Crystal record: SrFe2F7 (C2)

The starting structure is that of BaCuFeF7 (C2), with Ba replaced by Sr, and Cu replaced by Fe.

Method
VASP relaxed the atoms and the lattice in PBE+U, with PBE PAW potentials (F, Fe_pv, Sr_sv), a 520 eV cutoff, Gaussian smearing of 0.05 eV, U = 5.3 eV on Fe d and 3×3×5 k-points along the computed cell's own vectors. r2SCAN was run once at that geometry, with no U, from the same starting spins. The spins are collinear and spin–orbit coupling is left out, so no moment has an orbital part. An atom's moment is the part within a sphere round it, so the atoms' moments needn't add up to the cell's. In a test, such moments on V to Ni lay typically 0.2 to 0.4 μB from measured ordered moments. In a test, a search of spin orders like the one below ended with antiparallel spins for three in four known antiferromagnets, and with parallel ones for seven in eight ferromagnets.

Computing times, on virtual CPUs of a shared server
Method | k-points | Work | Runs | Total CPU time
PBE+U (VASP) | 3×3×5 | 1 cell of 20 atoms, relaxed | 12 | 13 h
r2SCAN (VASP) | 3×3×5 | 1 cell of 20 atoms, fixed geometry | 1 | 12 h
A total includes any relaxation, mostly from another method's geometry, and further runs for band edges, spin states, other properties or references, whose cells and meshes can differ.

The PBE+U formation energy is against the pure elements, each relaxed by the same method but with no U on Fe. It includes the fitted corrections of Wang et al. (2021) that the Materials Project uses: −0.462 eV for each F and −2.256 eV for each Fe. In a test on known compounds, such values lay typically 0.05 eV per atom from measured enthalpies, and over 0.18 in one case of ten. It doesn't show whether the crystal is stable against other compounds.

Structure
The crystal is monoclinic (C2). Its 20-atom cell in POSCAR format:
SrFe2F7
1.0
5.5623 -5.122 0.0094
5.5623 5.122 0.0094
-2.8077 0 4.7717
F Fe Sr
14 4 2
Direct
0.6692 0.5682 0.2768
0.4318 0.3308 0.7232
0.3212 0.4248 0.219
0.5752 0.6788 0.781
0.0603 0.4659 0.488
0.5341 0.9397 0.512
0.9407 0.506 0.9863
0.494 0.0593 0.0137
0.819 0.936 0.2569
0.064 0.181 0.7431
0.1809 0.0901 0.2253
0.9099 0.8191 0.7747
0.1907 0.8093 0.5
0.811 0.189 0
0.0759 0.3012 0.1227
0.6988 0.9241 0.8773
0.9192 0.7038 0.3732
0.2962 0.0808 0.6268
0.6572 0.3428 0.5
0.3506 0.6494 0

Spin moments in μB, in the same order of atoms:
PBE+U: 0.03 −0.03 0.08 −0.08 0.09 −0.09 0.08 −0.08 −0.08 0.08 0.08 −0.08 0.00 0.00 4.41 −4.41 3.77 −3.77 0.00 0.00
r2SCAN: 0.06 −0.06 0.09 −0.09 0.10 −0.10 0.09 −0.09 −0.05 0.05 0.06 −0.06 0.00 0.00 4.17 −4.17 3.85 −3.85 0.00 0.00

Results
Net spin moment of the 20-atom cell: PBE+U gives 0.00 μB, r2SCAN gives 0.00 μB
Formation energy: PBE+U gives −3.092 eV/atom
Volume: PBE+U gives 13.61 Å³ per atom

In PBE+U the state given has antiparallel spins that cancel, and a gap at the computed k-points. Its spins started with sizes of 5 μB on Fe. The crystal was first relaxed from a start with parallel spins, and two other patterns of signs were then tried at that geometry. The lower lay 18 meV per atom of Fe below the first state, so it was relaxed in its turn and is the one given. The first had parallel spins, with a net moment of 18.00 μB for this cell. An order that wasn't tried may lie lower. The relaxation kept the symmetry of the atoms and their starting spins. Any distortions of under 0.02 Å were then averaged out.